HfZrV2S8 (C2/m)

This crystal was built from HfVS4 (P2/m; itself made from HfS2 by substitution) by replacing 50% of the Hf by Zr in an ordered pattern.

Method
VASP relaxed the cell in PBE+D3(BJ), with PBE PAW potentials (S, V_sv, Zr_sv, Hf_pv), a 500 eV cutoff, Gaussian smearing of 0.1 eV. That geometry also served for r2SCAN (VASP) and LDA (GPAW).

Computing times, on virtual CPUs of a shared server
Method | k-points | One run
PBE+D3(BJ) (VASP) | 6×6×6 | not given
LDA (GPAW) | 6×6×6 | 10 min on 8 CPUs
r2SCAN (VASP) | 6×6×6 | not given
One run is the wall time to compute the 12-atom cell from scratch, at fixed geometry with those k-points, plus any analysis of its bands, orbitals and charges, which differs between methods.

The density of states is a broadened average over interpolated bands, and can be 20% or more from the value at the Fermi level itself. The formation energy's elemental references include the S8 molecule. Bulk HfZrV2S8 was computed with parallel spins. At its relaxed geometry under PBE+D3(BJ), one antiparallel start ends about 20 meV per magnetic atom higher, and no other order was tried.

Properties
Method | Formation energy (eV/atom) | Spin moment per atom (μB) | Volume per atom (Å³) | Density of states within 0.4 eV of E_F (states/eV per atom)
PBE+D3(BJ) | −1.248 | 0.17 | 18.80 | 0.49
r2SCAN | n/a | 0.17 | n/a | 0.40
LDA | n/a | 0.12 | n/a | 0.56

It has no band gap in PBE+D3(BJ), and the states at the Fermi level are mainly V d and S p.

Structure
Monoclinic, C2/m (No. 12), with a = 11.144 Å, b = 6.826 Å, c = 8.122 Å, β = 133.1°
S 8j (0.2247, 0.252, 0.182), 4i (0.0488, 0, 0.353), 4i (0.5482, 0, 0.351)
V 4f (1/4, 1/4, 1/2)
Zr 2a (0, 0, 0)
Hf 2b (0, 1/2, 0)